Relaxed structures: ZnSe

The amount of In in strained ZnSe was varied, by putting it in place of one Zn atom in cells of 32, 16 and 8 atoms. In each cell the atoms and the lattice normal to the strained plane relaxed.

ZnSe (I-4m2), under -1% of biaxial strain in the (001) plane, relaxed in PBE (GPAW):
{"group": "I-4m2", "cell": {"a": 4.012, "c": 5.794}, "sites": [["Se", "2c", 0, 0.5, 0.25], ["Zn", "2a", 0, 0, 0]]}

In substituting for Zn in ZnSe (I-4m2), under -1% of biaxial strain in the (001) plane, 6.25% In, spin-polarized, relaxed in PBE (GPAW):
{"group": "I-42m", "cell": {"a": 11.348, "c": 11.823}, "sites": [["In", "2a", 0, 0, 0], ["Se", "8i", 0.1236, 0.1236, 0.3748], ["Se", "8i", 0.1363, 0.1363, 0.8631], ["Se", "16j", 0.1229, 0.374, 0.1233], ["Zn", "2b", 0, 0, 0.5], ["Zn", "4c", 0, 0.5, 0], ["Zn", "8i", 0.2468, 0.2468, 0.5006], ["Zn", "16j", 0.0005, 0.2539, 0.2544]]}

In substituting for Zn in ZnSe (I-4m2), under -1% of biaxial strain in the (001) plane, 12.5% In, relaxed in PBE (GPAW):
{"group": "I-4m2", "cell": {"a": 8.024, "c": 12.067}, "sites": [["In", "2a", 0, 0, 0], ["Se", "8i", 0, 0.2498, 0.6246], ["Se", "8i", 0, 0.2659, 0.133], ["Zn", "2b", 0, 0, 0.5], ["Zn", "4f", 0, 0.5, 0.5031], ["Zn", "8h", 0.2463, 0.2537, 0.75]]}

In substituting for Zn in ZnSe (I-4m2), under -1% of biaxial strain in the (001) plane, 25% In, relaxed in PBE (GPAW):
{"group": "I-42m", "cell": {"a": 5.674, "c": 12.511}, "sites": [["In", "2a", 0, 0, 0], ["Se", "8i", 0.2279, 0.2279, 0.6337], ["Zn", "2b", 0, 0, 0.5], ["Zn", "4d", 0, 0.5, 0.25]]}
